Relaxed structures: GaAlN2

A uniaxial stress strained GaAlN2 along [010]. Positive strain is tensile. Indices refer to the conventional cell of the ordered crystal (Pmc21). On the hexagonal axes of the simpler crystal in which Al and Ga aren't told apart, [010] is of the type <10-10>. The atoms and the rest of the lattice relaxed, so that the only stress is the imposed one.

GaAlN2 (Pmc21), -1% uniaxial strain along [010], relaxed in PBEsol (our DFT code):
{"group": "Pmc2_1", "cell": {"a": 3.159, "b": 5.387, "c": 5.106}, "sites": [["Al", "2a", 0, 0.3336, 0.0008], ["Ga", "2b", 0.5, 0.1687, 0.5018], ["N", "2a", 0, 0.3386, 0.3721], ["N", "2b", 0.5, 0.1743, 0.8853]]}

GaAlN2 (Pmc21), -1% uniaxial strain along [010], relaxed in PBE (VASP):
{"group": "Pmc2_1", "cell": {"a": 3.183, "b": 5.432, "c": 5.151}, "sites": [["Al", "2a", 0, 0.334, 0.0009], ["Ga", "2b", 0.5, 0.169, 0.5017], ["N", "2a", 0, 0.3399, 0.371], ["N", "2b", 0.5, 0.1754, 0.8863]]}

GaAlN2 (Pmc21), -1% uniaxial strain along [010], relaxed in r2SCAN (our DFT code):
{"group": "Pmc2_1", "cell": {"a": 3.155, "b": 5.383, "c": 5.101}, "sites": [["Al", "2a", 0, 0.3339, 0.0009], ["Ga", "2b", 0.5, 0.1688, 0.5016], ["N", "2a", 0, 0.3391, 0.3717], ["N", "2b", 0.5, 0.1747, 0.8858]]}

GaAlN2 (Pmc21), -2% uniaxial strain along [010], relaxed in PBEsol (our DFT code):
{"group": "Pmc2_1", "cell": {"a": 3.17, "b": 5.333, "c": 5.114}, "sites": [["Al", "2a", 0, 0.3333, 0.0011], ["Ga", "2b", 0.5, 0.1693, 0.5023], ["N", "2a", 0, 0.3372, 0.3715], ["N", "2b", 0.5, 0.1758, 0.885]]}

GaAlN2 (Pmc21), -2% uniaxial strain along [010], relaxed in PBE (VASP):
{"group": "Pmc2_1", "cell": {"a": 3.194, "b": 5.377, "c": 5.158}, "sites": [["Al", "2a", 0, 0.3337, 0.0012], ["Ga", "2b", 0.5, 0.1695, 0.5022], ["N", "2a", 0, 0.3385, 0.3705], ["N", "2b", 0.5, 0.1768, 0.8861]]}

GaAlN2 (Pmc21), -2% uniaxial strain along [010], relaxed in r2SCAN (our DFT code):
{"group": "Pmc2_1", "cell": {"a": 3.166, "b": 5.329, "c": 5.109}, "sites": [["Al", "2a", 0, 0.3335, 0.0012], ["Ga", "2b", 0.5, 0.1693, 0.5021], ["N", "2a", 0, 0.3378, 0.3712], ["N", "2b", 0.5, 0.1761, 0.8855]]}

GaAlN2 (Pmc21), -3% uniaxial strain along [010], relaxed in PBEsol (our DFT code):
{"group": "Pmc2_1", "cell": {"a": 3.182, "b": 5.278, "c": 5.122}, "sites": [["Al", "2a", 0, 0.333, 0.0014], ["Ga", "2b", 0.5, 0.1698, 0.5029], ["N", "2a", 0, 0.3356, 0.371], ["N", "2b", 0.5, 0.1774, 0.8848]]}

GaAlN2 (Pmc21), -3% uniaxial strain along [010], relaxed in PBE (VASP):
{"group": "Pmc2_1", "cell": {"a": 3.206, "b": 5.322, "c": 5.166}, "sites": [["Al", "2a", 0, 0.3334, 0.0015], ["Ga", "2b", 0.5, 0.17, 0.5027], ["N", "2a", 0, 0.3369, 0.37], ["N", "2b", 0.5, 0.1783, 0.8858]]}

GaAlN2 (Pmc21), -3% uniaxial strain along [010], relaxed in r2SCAN (our DFT code):
{"group": "Pmc2_1", "cell": {"a": 3.177, "b": 5.275, "c": 5.116}, "sites": [["Al", "2a", 0, 0.3332, 0.0015], ["Ga", "2b", 0.5, 0.1699, 0.5026], ["N", "2a", 0, 0.3363, 0.3707], ["N", "2b", 0.5, 0.1777, 0.8852]]}

GaAlN2 (Pmc21), -3% uniaxial strain along [010], other dimensions held, relaxed in PBEsol (our DFT code):
{"group": "Pmc2_1", "cell": {"a": 3.149, "b": 5.278, "c": 5.097}, "sites": [["Al", "2a", 0, 0.3332, 0.0015], ["Ga", "2b", 0.5, 0.1695, 0.503], ["N", "2a", 0, 0.3367, 0.3709], ["N", "2b", 0.5, 0.1763, 0.8846]]}

GaAlN2 (Pmc21), -3% uniaxial strain along [010], other dimensions held, relaxed in PBE (VASP):
{"group": "Pmc2_1", "cell": {"a": 3.173, "b": 5.322, "c": 5.142}, "sites": [["Al", "2a", 0, 0.3335, 0.0016], ["Ga", "2b", 0.5, 0.1697, 0.5029], ["N", "2a", 0, 0.3379, 0.3699], ["N", "2b", 0.5, 0.1772, 0.8856]]}

GaAlN2 (Pmc21), -3% uniaxial strain along [010], other dimensions held, relaxed in r2SCAN (our DFT code):
{"group": "Pmc2_1", "cell": {"a": 3.145, "b": 5.275, "c": 5.092}, "sites": [["Al", "2a", 0, 0.3334, 0.0014], ["Ga", "2b", 0.5, 0.1696, 0.5028], ["N", "2a", 0, 0.3373, 0.3706], ["N", "2b", 0.5, 0.1766, 0.8851]]}
